Relaxed structures: Y2Pd2Pb

Films of Y2Pd2Pb with (100) faces were cut to different thicknesses. Each has the bulk's composition, and bare surfaces. The in-plane lattice was held at the bulk's, and all atoms relaxed.

The (100) surface of Y2Pd2Pb (P4/mbm), 3.9 Å film, relaxed in r2SCAN (VASP):
5
Lattice="7.7845 0 0 0 3.7142 0 0 0 15.6675" pbc="T T F"
Pd 0.987 0 6.76
Y 6.384 1.857 6.871
Pb 3.892 0 7.834
Y 1.401 1.857 8.796
Pd 6.798 0 8.907

The (100) surface of Y2Pd2Pb (P4/mbm), 3.9 Å film, relaxed in PBEsol (VASP):
5
Lattice="7.7067 0 0 0 3.6693 0 0 0 15.6675" pbc="T T F"
Pd 1.025 0 6.833
Y 6.365 1.835 6.813
Pb 3.853 0 7.834
Pd 6.681 0 8.835
Y 1.342 1.835 8.855

The (100) surface of Y2Pd2Pb (P4/mbm), 7.7 Å film, relaxed in r2SCAN (VASP):
10
Lattice="7.7845 0 0 0 3.7142 0 0 0 19.522" pbc="T T F"
Pd 0.933 0 6.834
Y 6.425 1.857 6.775
Pb 3.885 0 7.741
Pd 6.831 0 8.873
Y 1.388 1.857 9.068
Y 5.28 1.857 10.454
Pd 2.938 0 10.649
Pb 7.777 0 11.781
Pd 4.825 0 12.688
Y 2.533 1.857 12.747

The (100) surface of Y2Pd2Pb (P4/mbm), 7.7 Å film, relaxed in PBEsol (VASP):
10
Lattice="7.7067 0 0 0 3.6693 0 0 0 19.522" pbc="T T F"
Y 6.385 1.835 6.777
Pd 0.95 0 6.887
Pb 3.83 0 7.749
Pd 6.75 0 8.866
Y 1.352 1.835 9.099
Y 5.205 1.835 10.423
Pd 2.896 0 10.656
Pb 7.683 0 11.773
Pd 4.804 0 12.635
Y 2.532 1.835 12.745

The (100) surface of Y2Pd2Pb (P4/mbm), 11.6 Å film, relaxed in r2SCAN (VASP):
15
Lattice="7.7845 0 0 0 3.7142 0 0 0 23.3766" pbc="T T F"
Y 6.452 1.857 6.741
Pd 0.981 0 6.836
Pb 3.883 0 7.718
Pd 6.833 0 8.807
Y 1.389 1.857 9.097
Y 5.265 1.857 10.396
Pd 2.965 0 10.656
Pb 0 0 11.688
Pd 4.82 0 12.721
Y 2.52 1.857 12.981
Y 6.396 1.857 14.28
Pd 0.951 0 14.569
Pb 3.902 0 15.659
Pd 6.804 0 16.541
Y 1.332 1.857 16.636

The (100) surface of Y2Pd2Pb (P4/mbm), 11.6 Å film, relaxed in PBEsol (VASP):
15
Lattice="7.7067 0 0 0 3.6693 0 0 0 23.3766" pbc="T T F"
Y 6.42 1.835 6.765
Pd 1.002 0 6.905
Pb 3.842 0 7.761
Pd 6.751 0 8.822
Y 1.359 1.835 9.139
Y 5.205 1.835 10.407
Pd 2.93 0 10.667
Pb 0 0 11.688
Pd 4.776 0 12.71
Y 2.502 1.835 12.97
Y 6.348 1.835 14.237
Pd 0.955 0 14.555
Pb 3.865 0 15.616
Pd 6.705 0 16.471
Y 1.286 1.835 16.612
